Cubic Y6Al2C from first principles

Y6Al2C was derived from Y6Al2O (Fm-3m) by replacing O by C.

How was it computed?
Our DFT code relaxed the cell in r2SCAN, with our DFT code's soft PAW datasets, plane waves to 500 eV, Gaussian smearing of 0.1 eV. A copy was also relaxed with PBEsol (our DFT code).

Computing times, on virtual CPUs of a shared AMD EPYC server
Method | k-points | One run
r2SCAN (our DFT code) | 6×6×6 | 25 s on 1 CPU
PBEsol (our DFT code) | 6×6×6 | 22 s on 1 CPU
MS-B86bl (VASP) | 6×6×6 | not given
LAK (VASP) | 6×6×6 | not given
HSE06 (our DFT code) | 6×6×6 | 40 s on 6 CPUs
One run is the wall time to compute the 9-atom cell from scratch, at fixed geometry with those k-points, plus any analysis of its bands, orbitals and charges, which differs between methods.

The formation energy's elemental references include diamond-cubic C. The resistivity is only the part that phonons cause in a perfect, ordered crystal, by the Boltzmann equation with harmonic phonons and no thermal expansion. In tests, half of 74 compounds measured 1.1 to 2 times r2SCAN's value, or 1.2 to 2.1 times PBEsol's, in part from their defects. A quarter measured more, carbides often several times as much, and a few about a third less than was computed.

Where are the atoms?
The crystal is cubic (Fm-3m). Its primitive cell in fractional coordinates:
a, b, c = 6.863, 6.863, 6.863 Å; α, β, γ = 60°, 60°, 60°
C 0 0 0
Al 0.25 0.25 0.25
Al 0.75 0.75 0.75
Y 0.7542 0.2458 0.2458
Y 0.2458 0.7542 0.7542
Y 0.2458 0.7542 0.2458
Y 0.7542 0.2458 0.7542
Y 0.2458 0.2458 0.7542
Y 0.7542 0.7542 0.2458

What does the calculation predict?
Method | Formation energy (eV/atom) | Volume per atom (Å³) | Resistivity from phonons at 300 K (mean over directions), in μΩ cm | Bulk modulus (GPa)
r2SCAN | −0.419 | 25.39 | 79.6 | n/a
PBEsol | −0.350 | 24.50 | 71.6 | 63

It has no band gap in r2SCAN, and the states at the Fermi level are mainly Y d. It has none in HSE06 either.

What is known of its stability?
At 0 K, r2SCAN finds no imaginary vibration in a supercell of 72 atoms, though the machine-learned potential SevenNet-l3i5 finds it unstable, with imaginary vibration at the zone centre (down to 46i cm⁻¹).